Ba2VGa3O8 (P21)

The starting structure is that of Sr2FeAl3O8 (P21), with Fe replaced by V, Al replaced by Ga, and Sr replaced by Ba.

Method
VASP relaxed the atoms and the lattice in PBE+U, with PBE PAW potentials (O, V_pv, Ga_d, Ba_sv_GW), a 520 eV cutoff, Gaussian smearing of 0.05 eV, U = 3.25 eV on V d and 4×3×3 k-points along the computed cell's own vectors. r2SCAN was run once at that geometry, with no U, from the same starting spins. The spins are collinear and spin–orbit coupling is left out, so no moment has an orbital part. An atom's moment is the part within a sphere round it, so the atoms' moments needn't add up to the cell's. In a test, such moments on V to Ni lay typically 0.2 to 0.4 μB from measured ordered moments. In a test, a search of spin orders like the one below ended with antiparallel spins for three in four known antiferromagnets, and with parallel ones for seven in eight ferromagnets.

Computing times, on virtual CPUs of a shared server
Method | k-points | Work | Runs | Total CPU time
PBE+U (VASP) | 4×3×3 | 1 cell of 28 atoms, relaxed | 3 | 3.9 h
r2SCAN (VASP) | 4×3×3 | 1 cell of 28 atoms, fixed geometry | 1 | 2.2 h
A total includes any relaxation, mostly from another method's geometry, and further runs for band edges, spin states, other properties or references, whose cells and meshes can differ.

The PBE+U formation energy is against the pure elements, each relaxed by the same method but with no U on V. It includes the fitted corrections of Wang et al. (2021) that the Materials Project uses: −0.687 eV for each O and −1.700 eV for each V. In a test on known compounds, such values lay typically 0.05 eV per atom from measured enthalpies, and over 0.18 in one case of ten. It doesn't show whether the crystal is stable against other compounds.

Structure
The crystal is monoclinic, P21 (No. 4), with a = 5.546 Å, b = 9.363 Å, c = 8.977 Å, β = 93.0°. These and the sites are of the conventional cell, and the computed one has 28 atoms.

Element | Site | Position | Spin moment in PBE+U (μB) | Spin moment in r2SCAN (μB)
O | 2a | 0.3908, 0.8164, 0.2697 | 0.00 | 0.00
O | 2a | 0.1012, 0.1550, 0.7838 | 0.00 | 0.01
O | 2a | 0.3450, 0.4863, 0.3331 | 0.00 | 0.00
O | 2a | 0.3563, 0.3880, 0.0101 | 0.00 | 0.01
O | 2a | 0.9452, 0.2898, 0.1671 | 0.00 | 0.00
O | 2a | 0.4413, 0.1692, 0.2639 | 0.00 | 0.00
O | 2a | 0.1112, 0.7197, 0.5157 | 0.00 | 0.00
O | 2a | 0.0972, 0.4839, 0.7321 | 0.00 | 0.01
V | 2a | 0.2946, 0.3274, 0.8067 | 1.86 | 1.80
Ga | 2a | 0.2739, 0.3362, 0.2025 | 0.00 | 0.00
Ga | 2a | 0.7787, 0.1683, 0.2905 | 0.00 | 0.01
Ga | 2a | 0.1971, 0.6647, 0.3233 | 0.01 | 0.01
Ba | 2a | 0.2477, 0.9998, 0.4921 | 0.00 | 0.00
Ba | 2a | 0.1945, 0.9943, 0.0264 | 0.00 | 0.00

Results
Property | Method and value
Net spin moment of the 28-atom cell | PBE+U gives 4.00 μB, r2SCAN gives 4.00 μB
Formation energy | PBE+U gives −2.615 eV/atom
Volume | PBE+U gives 16.63 Å³ per atom

In PBE+U the state given has parallel spins, and a gap at the computed k-points. Its spins started with sizes of 3 μB on V. The crystal was first relaxed from a start with parallel spins, and one other pattern of signs was then tried at that geometry. The first state is the one given. The other had antiparallel spins that cancel, and lay within 1 meV per atom of V of it, above or below. So small a difference leaves the true order open. The relaxation kept the symmetry of the atoms and their starting spins. Any distortions of under 0.02 Å were then averaged out.